Relaxed structures: SrCuGe

In SrCuGe, every Ge atom was replaced by Ga, Sn or Pb. Each began in the structure of SrCuGe, and the atoms and the lattice relaxed within its symmetry.

SrCuGe (P63/mmc), relaxed in PBEsol (our DFT code):
{"group": "P6_3/mmc", "cell": {"a": 4.139, "c": 9.205}, "sites": [["Cu", "2c", "1/3", "2/3", 0.25], ["Ge", "2d", "1/3", "2/3", 0.75], ["Sr", "2a", 0, 0, 0]]}

SrCuGe (P63/mmc), relaxed in MS0 (VASP):
{"group": "P6_3/mmc", "cell": {"a": 4.142, "c": 9.415}, "sites": [["Cu", "2c", "1/3", "2/3", 0.25], ["Ge", "2d", "1/3", "2/3", 0.75], ["Sr", "2a", 0, 0, 0]]}

SrCuGe (P63/mmc), relaxed in HSEsol (our DFT code):
{"group": "P6_3/mmc", "cell": {"a": 4.145, "c": 9.275}, "sites": [["Cu", "2c", "1/3", "2/3", 0.25], ["Ge", "2d", "1/3", "2/3", 0.75], ["Sr", "2a", 0, 0, 0]]}

SrCuGe (P63/mmc), relaxed in HSE06 (our DFT code):
{"group": "P6_3/mmc", "cell": {"a": 4.195, "c": 9.389}, "sites": [["Cu", "2c", "1/3", "2/3", 0.25], ["Ge", "2d", "1/3", "2/3", 0.75], ["Sr", "2a", 0, 0, 0]]}

SrCuGe (P63/mmc), relaxed in vdW-DF-C09 (SIESTA):
{"group": "P6_3/mmc", "cell": {"a": 4.185, "c": 9.078}, "sites": [["Cu", "2c", "1/3", "2/3", 0.25], ["Ge", "2d", "1/3", "2/3", 0.75], ["Sr", "2a", 0, 0, 0]]}

SrCuGa (P63/mmc), relaxed in PBEsol (our DFT code):
{"group": "P6_3/mmc", "cell": {"a": 4.324, "c": 8.475}, "sites": [["Cu", "2c", "1/3", "2/3", 0.25], ["Ga", "2d", "1/3", "2/3", 0.75], ["Sr", "2a", 0, 0, 0]]}

SrCuGa (P63/mmc), relaxed in HSEsol (our DFT code):
{"group": "P6_3/mmc", "cell": {"a": 4.323, "c": 8.767}, "sites": [["Cu", "2c", "1/3", "2/3", 0.25], ["Ga", "2d", "1/3", "2/3", 0.75], ["Sr", "2a", 0, 0, 0]]}

SrCuGa (P63/mmc), relaxed in HSE06 (our DFT code):
{"group": "P6_3/mmc", "cell": {"a": 4.382, "c": 8.903}, "sites": [["Cu", "2c", "1/3", "2/3", 0.25], ["Ga", "2d", "1/3", "2/3", 0.75], ["Sr", "2a", 0, 0, 0]]}

SrCuGa (P63/mmc), relaxed in vdW-DF-C09 (SIESTA):
{"group": "P6_3/mmc", "cell": {"a": 4.38, "c": 8.273}, "sites": [["Cu", "2c", "1/3", "2/3", 0.25], ["Ga", "2d", "1/3", "2/3", 0.75], ["Sr", "2a", 0, 0, 0]]}

SrCuSn (P63/mmc), relaxed in PBEsol (our DFT code):
{"group": "P6_3/mmc", "cell": {"a": 4.411, "c": 9.361}, "sites": [["Cu", "2c", "1/3", "2/3", 0.25], ["Sn", "2d", "1/3", "2/3", 0.75], ["Sr", "2a", 0, 0, 0]]}

SrCuSn (P63/mmc), relaxed in MS0 (VASP):
{"group": "P6_3/mmc", "cell": {"a": 4.397, "c": 9.661}, "sites": [["Cu", "2c", "1/3", "2/3", 0.25], ["Sn", "2d", "1/3", "2/3", 0.75], ["Sr", "2a", 0, 0, 0]]}

SrCuSn (P63/mmc), relaxed in HSEsol (our DFT code):
{"group": "P6_3/mmc", "cell": {"a": 4.4, "c": 9.554}, "sites": [["Cu", "2c", "1/3", "2/3", 0.25], ["Sn", "2d", "1/3", "2/3", 0.75], ["Sr", "2a", 0, 0, 0]]}

SrCuSn (P63/mmc), relaxed in HSE06 (our DFT code):
{"group": "P6_3/mmc", "cell": {"a": 4.453, "c": 9.687}, "sites": [["Cu", "2c", "1/3", "2/3", 0.25], ["Sn", "2d", "1/3", "2/3", 0.75], ["Sr", "2a", 0, 0, 0]]}

SrCuSn (P63/mmc), relaxed in vdW-DF-C09 (SIESTA) (doubtful: it relaxed to a cell whose proportions differ from the given one's by over 8%):
{"group": "P6_3/mmc", "cell": {"a": 4.591, "c": 8.37}, "sites": [["Cu", "2c", "1/3", "2/3", 0.25], ["Sn", "2d", "1/3", "2/3", 0.75], ["Sr", "2a", 0, 0, 0]]}

SrCuPb (P63/mmc), unstable to distortion according to a learned potential, relaxed in PBEsol (our DFT code):
{"group": "P6_3/mmc", "cell": {"a": 4.652, "c": 8.396}, "sites": [["Cu", "2c", "1/3", "2/3", 0.25], ["Pb", "2d", "1/3", "2/3", 0.75], ["Sr", "2a", 0, 0, 0]]}

SrCuPb (P63/mmc), unstable to distortion according to a learned potential, relaxed in MS0 (VASP) (doubtful: it relaxed to a cell whose proportions differ from the given one's by over 8%):
{"group": "P6_3/mmc", "cell": {"a": 4.541, "c": 9.344}, "sites": [["Cu", "2c", "1/3", "2/3", 0.25], ["Pb", "2d", "1/3", "2/3", 0.75], ["Sr", "2a", 0, 0, 0]]}

SrCuPb (P63/mmc), unstable to distortion according to a learned potential, relaxed in HSEsol (our DFT code) (doubtful: it relaxed to a cell whose proportions differ from the given one's by over 8%):
{"group": "P6_3/mmc", "cell": {"a": 4.547, "c": 9.144}, "sites": [["Cu", "2c", "1/3", "2/3", 0.25], ["Pb", "2d", "1/3", "2/3", 0.75], ["Sr", "2a", 0, 0, 0]]}

SrCuPb (P63/mmc), unstable to distortion according to a learned potential, relaxed in HSE06 (our DFT code) (doubtful: it relaxed to a cell whose proportions differ from the given one's by over 8%):
{"group": "P6_3/mmc", "cell": {"a": 4.609, "c": 9.267}, "sites": [["Cu", "2c", "1/3", "2/3", 0.25], ["Pb", "2d", "1/3", "2/3", 0.75], ["Sr", "2a", 0, 0, 0]]}

SrCuPb (P63/mmc), unstable to distortion according to a learned potential, relaxed in vdW-DF-C09 (SIESTA):
{"group": "P6_3/mmc", "cell": {"a": 4.75, "c": 7.952}, "sites": [["Cu", "2c", "1/3", "2/3", 0.25], ["Pb", "2d", "1/3", "2/3", 0.75], ["Sr", "2a", 0, 0, 0]]}

SrCuPb (P63/mmc), held on the lattice of SrCuGe, relaxed in PBEsol (our DFT code):
{"group": "P6_3/mmc", "cell": {"a": 4.139, "c": 9.205}, "sites": [["Cu", "2c", "1/3", "2/3", 0.25], ["Pb", "2d", "1/3", "2/3", 0.75], ["Sr", "2a", 0, 0, 0]]}

SrCuPb (P63/mmc), held on the lattice of SrCuGe, relaxed in r2SCAN (our DFT code):
{"group": "P6_3/mmc", "cell": {"a": 4.165, "c": 9.34}, "sites": [["Cu", "2c", "1/3", "2/3", 0.25], ["Pb", "2d", "1/3", "2/3", 0.75], ["Sr", "2a", 0, 0, 0]]}

SrCuPb (P63/mmc), held on the lattice of SrCuGe, relaxed in MS0 (VASP):
{"group": "P6_3/mmc", "cell": {"a": 4.142, "c": 9.415}, "sites": [["Cu", "2c", "1/3", "2/3", 0.25], ["Pb", "2d", "1/3", "2/3", 0.75], ["Sr", "2a", 0, 0, 0]]}

SrCuPb (P63/mmc), held on the lattice of SrCuGe, relaxed in HSEsol (our DFT code):
{"group": "P6_3/mmc", "cell": {"a": 4.145, "c": 9.276}, "sites": [["Cu", "2c", "1/3", "2/3", 0.25], ["Pb", "2d", "1/3", "2/3", 0.75], ["Sr", "2a", 0, 0, 0]]}

SrCuPb (P63/mmc), held on the lattice of SrCuGe, relaxed in HSE06 (our DFT code):
{"group": "P6_3/mmc", "cell": {"a": 4.196, "c": 9.389}, "sites": [["Cu", "2c", "1/3", "2/3", 0.25], ["Pb", "2d", "1/3", "2/3", 0.75], ["Sr", "2a", 0, 0, 0]]}

SrCuPb (P63/mmc), held on the lattice of SrCuGe, relaxed in vdW-DF-C09 (SIESTA):
{"group": "P6_3/mmc", "cell": {"a": 4.185, "c": 9.078}, "sites": [["Cu", "2c", "1/3", "2/3", 0.25], ["Pb", "2d", "1/3", "2/3", 0.75], ["Sr", "2a", 0, 0, 0]]}
